Computed properties of Ta4RuFe3 (P4/mmm)

The starting structure is a calculated one from the Alexandria database (agm006058460).

How was it computed?
The geometry is from r2SCAN (our DFT code, 500 eV cutoff) under symmetry constraints. Values from the hybrid HSE06 (our DFT code), PBEsol (our DFT code) and the machine-learned potential PET-OMat-S follow a separate relaxation.

Computing times, on virtual CPUs of a shared Intel Xeon server
Method | k-points | One run
r2SCAN (our DFT code) | 9×9×6 | 3.3 min on 2 CPUs
PBEsol (our DFT code) | 9×9×6 | 2.5 min on 1 CPU
mBEEF (VASP) | 9×9×6 | not given
r2SCAN+rVV10 (our DFT code) | 9×9×6 | 3 min on 1 CPU
HSE06 (our DFT code) | 7×7×5 | 2.4 min on 8 CPUs
PET-OMat-S | n/a | under 1 s on 1 CPU
PBEsol+DMFT (w2dynamics) | 10×10×6 | not given
One run is the wall time to compute the 8-atom cell from scratch, at fixed geometry with those k-points, plus any analysis of its bands, orbitals and charges, which differs between methods. DMFT's k-points and times are for primitive cells, which can have fewer atoms, and one run covers its bands and all the iterations of its loop.

r2SCAN tends to overstate a metal's moments. HSE06 tends to make a metal's bands too wide and its moments too large, so a GGA is often nearer to measurement. The density of states is a broadened average over interpolated bands, and can be 20% or more from the value at the Fermi level itself. Bulk Ta4RuFe3 was computed with parallel spins. At its relaxed geometry under PBEsol, the lower of two antiparallel starts ends about 30 meV per magnetic atom higher, and no other order was tried. That test may not hold for r2SCAN, which finds much larger moments.

Where are the atoms?
Tetragonal, P4/mmm (No. 123), with a = 4.370 Å, c = 6.193 Å
Fe 1a (0, 0, 0), 1b (0, 0, 1/2), 1c (1/2, 1/2, 0)
Ru 1d (1/2, 1/2, 1/2)
Ta 4i (0, 1/2, 0.245)

What does the calculation predict?
Property | Method and value
Formation energy (eV/atom) | r2SCAN gives −0.145, HSE06 gives −0.103, PBEsol gives −0.205, PET-OMat-S gives −0.202
Spin moment per atom (μB) | r2SCAN gives 0.47, HSE06 gives 0.54, PBEsol gives 0.41
Volume per atom (Å³) | r2SCAN gives 14.79, HSE06 gives 15.12, PBEsol gives 14.36, PET-OMat-S gives 14.87
Bulk modulus (GPa) | r2SCAN gives 226, PBEsol gives 245, PET-OMat-S gives 218
Density of states at E_F (states/eV per atom) | r2SCAN gives 0.59, HSE06 gives 0.55, PBEsol gives 0.76
Shear modulus (GPa) | r2SCAN gives 81, PBEsol gives 74, PET-OMat-S gives 68

It has no band gap in r2SCAN, and the states at the Fermi level are mainly Ta d and Fe d. It has none in HSE06 either. Dynamical mean-field theory (PBEsol+DMFT in w2dynamics; U = 6.6 eV and J = 0.82 eV on Fe d; U = 4.7 eV and J = 0.62 eV on Ru d) describes the paramagnet at 600 K. Such results depend on U and J. The paramagnet is a metal whose quasiparticles are damped, so its mass enhancement is rough. It has a mass enhancement of 2.6 and unscreened d moments of up to 1.1 μB.

What is known of its stability?
At 0 K, PBEsol finds no imaginary vibration at the zone centre.